Relaxed structures: TiCu3

A uniaxial stress strained TiCu3 along [100]. Positive strain is tensile. The atoms and the rest of the lattice relaxed, so that the only stress is the imposed one.

TiCu3 (Pmmn), relaxed in SG4 (VASP):
{"group": "Pmmn", "origin": 2, "cell": {"a": 4.259, "b": 5.362, "c": 4.378}, "sites": [["Cu", "2b", 0.25, 0.75, 0.1816], ["Cu", "4e", 0.25, 0.5034, 0.6674], ["Ti", "2a", 0.25, 0.25, 0.1607]]}

TiCu3 (Pmmn), relaxed in LDA (VASP):
{"group": "Pmmn", "origin": 2, "cell": {"a": 4.209, "b": 5.31, "c": 4.316}, "sites": [["Cu", "2b", 0.25, 0.75, 0.1816], ["Cu", "4e", 0.25, 0.5038, 0.6675], ["Ti", "2a", 0.25, 0.25, 0.1612]]}

TiCu3 (Pmmn), relaxed in HSE12 (our DFT code):
{"group": "Pmmn", "origin": 2, "cell": {"a": 4.317, "b": 5.408, "c": 4.408}, "sites": [["Cu", "2b", 0.25, 0.75, 0.1784], ["Cu", "4e", 0.25, 0.5058, 0.6653], ["Ti", "2a", 0.25, 0.25, 0.1567]]}

TiCu3 (Pmmn), -0.5% uniaxial strain along [100], relaxed in r2SCAN (our DFT code):
{"group": "Pmmn", "origin": 2, "cell": {"a": 4.249, "b": 5.394, "c": 4.386}, "sites": [["Cu", "2b", 0.25, 0.75, 0.1834], ["Cu", "4e", 0.25, 0.5035, 0.6674], ["Ti", "2a", 0.25, 0.25, 0.1604]]}

TiCu3 (Pmmn), -0.5% uniaxial strain along [100], relaxed in PBEsol (our DFT code):
{"group": "Pmmn", "origin": 2, "cell": {"a": 4.229, "b": 5.363, "c": 4.368}, "sites": [["Cu", "2b", 0.25, 0.75, 0.1819], ["Cu", "4e", 0.25, 0.5033, 0.6676], ["Ti", "2a", 0.25, 0.25, 0.1611]]}

TiCu3 (Pmmn), -0.5% uniaxial strain along [100], relaxed in SG4 (VASP):
{"group": "Pmmn", "origin": 2, "cell": {"a": 4.238, "b": 5.373, "c": 4.38}, "sites": [["Cu", "2b", 0.25, 0.75, 0.1825], ["Cu", "4e", 0.25, 0.5031, 0.6678], ["Ti", "2a", 0.25, 0.25, 0.1612]]}

TiCu3 (Pmmn), -1% uniaxial strain along [100], relaxed in r2SCAN (our DFT code):
{"group": "Pmmn", "origin": 2, "cell": {"a": 4.228, "b": 5.406, "c": 4.388}, "sites": [["Cu", "2b", 0.25, 0.75, 0.1844], ["Cu", "4e", 0.25, 0.5032, 0.6679], ["Ti", "2a", 0.25, 0.25, 0.161]]}

TiCu3 (Pmmn), -1% uniaxial strain along [100], relaxed in PBEsol (our DFT code):
{"group": "Pmmn", "origin": 2, "cell": {"a": 4.208, "b": 5.374, "c": 4.371}, "sites": [["Cu", "2b", 0.25, 0.75, 0.1828], ["Cu", "4e", 0.25, 0.503, 0.668], ["Ti", "2a", 0.25, 0.25, 0.1615]]}

TiCu3 (Pmmn), -1% uniaxial strain along [100], relaxed in SG4 (VASP):
{"group": "Pmmn", "origin": 2, "cell": {"a": 4.216, "b": 5.384, "c": 4.382}, "sites": [["Cu", "2b", 0.25, 0.75, 0.1835], ["Cu", "4e", 0.25, 0.5028, 0.6683], ["Ti", "2a", 0.25, 0.25, 0.1617]]}

TiCu3 (Pmmn), -1.5% uniaxial strain along [100], relaxed in r2SCAN (our DFT code):
{"group": "Pmmn", "origin": 2, "cell": {"a": 4.206, "b": 5.418, "c": 4.389}, "sites": [["Cu", "2b", 0.25, 0.75, 0.1854], ["Cu", "4e", 0.25, 0.5028, 0.6685], ["Ti", "2a", 0.25, 0.25, 0.1615]]}

TiCu3 (Pmmn), -1.5% uniaxial strain along [100], relaxed in PBEsol (our DFT code):
{"group": "Pmmn", "origin": 2, "cell": {"a": 4.187, "b": 5.386, "c": 4.373}, "sites": [["Cu", "2b", 0.25, 0.75, 0.1837], ["Cu", "4e", 0.25, 0.5027, 0.6685], ["Ti", "2a", 0.25, 0.25, 0.1619]]}

TiCu3 (Pmmn), -1.5% uniaxial strain along [100], relaxed in SG4 (VASP):
{"group": "Pmmn", "origin": 2, "cell": {"a": 4.195, "b": 5.397, "c": 4.383}, "sites": [["Cu", "2b", 0.25, 0.75, 0.1844], ["Cu", "4e", 0.25, 0.5025, 0.6687], ["Ti", "2a", 0.25, 0.25, 0.1622]]}

TiCu3 (Pmmn), -1.5% uniaxial strain along [100], relaxed in LDA (VASP):
{"group": "Pmmn", "origin": 2, "cell": {"a": 4.146, "b": 5.346, "c": 4.322}, "sites": [["Cu", "2b", 0.25, 0.75, 0.1846], ["Cu", "4e", 0.25, 0.5027, 0.6691], ["Ti", "2a", 0.25, 0.25, 0.1628]]}

TiCu3 (Pmmn), -1.5% uniaxial strain along [100], relaxed in HSE06 (our DFT code):
{"group": "Pmmn", "origin": 2, "cell": {"a": 4.253, "b": 5.449, "c": 4.415}, "sites": [["Cu", "2b", 0.25, 0.75, 0.1818], ["Cu", "4e", 0.25, 0.5047, 0.6674], ["Ti", "2a", 0.25, 0.25, 0.1591]]}

TiCu3 (Pmmn), -1.5% uniaxial strain along [100], relaxed in HSE12 (our DFT code):
{"group": "Pmmn", "origin": 2, "cell": {"a": 4.253, "b": 5.44, "c": 4.411}, "sites": [["Cu", "2b", 0.25, 0.75, 0.1814], ["Cu", "4e", 0.25, 0.5052, 0.667], ["Ti", "2a", 0.25, 0.25, 0.1582]]}

TiCu3 (Pmmn), -1.5% uniaxial strain along [100], other dimensions held, relaxed in r2SCAN (our DFT code):
{"group": "Pmmn", "origin": 2, "cell": {"a": 4.206, "b": 5.385, "c": 4.383}, "sites": [["Cu", "2b", 0.25, 0.75, 0.1845], ["Cu", "4e", 0.25, 0.5029, 0.6677], ["Ti", "2a", 0.25, 0.25, 0.1608]]}

TiCu3 (Pmmn), -1.5% uniaxial strain along [100], other dimensions held, relaxed in PBEsol (our DFT code):
{"group": "Pmmn", "origin": 2, "cell": {"a": 4.187, "b": 5.353, "c": 4.366}, "sites": [["Cu", "2b", 0.25, 0.75, 0.1829], ["Cu", "4e", 0.25, 0.5027, 0.6679], ["Ti", "2a", 0.25, 0.25, 0.1613]]}

TiCu3 (Pmmn), -1.5% uniaxial strain along [100], other dimensions held, relaxed in SG4 (VASP):
{"group": "Pmmn", "origin": 2, "cell": {"a": 4.195, "b": 5.362, "c": 4.378}, "sites": [["Cu", "2b", 0.25, 0.75, 0.1835], ["Cu", "4e", 0.25, 0.5026, 0.6679], ["Ti", "2a", 0.25, 0.25, 0.1613]]}
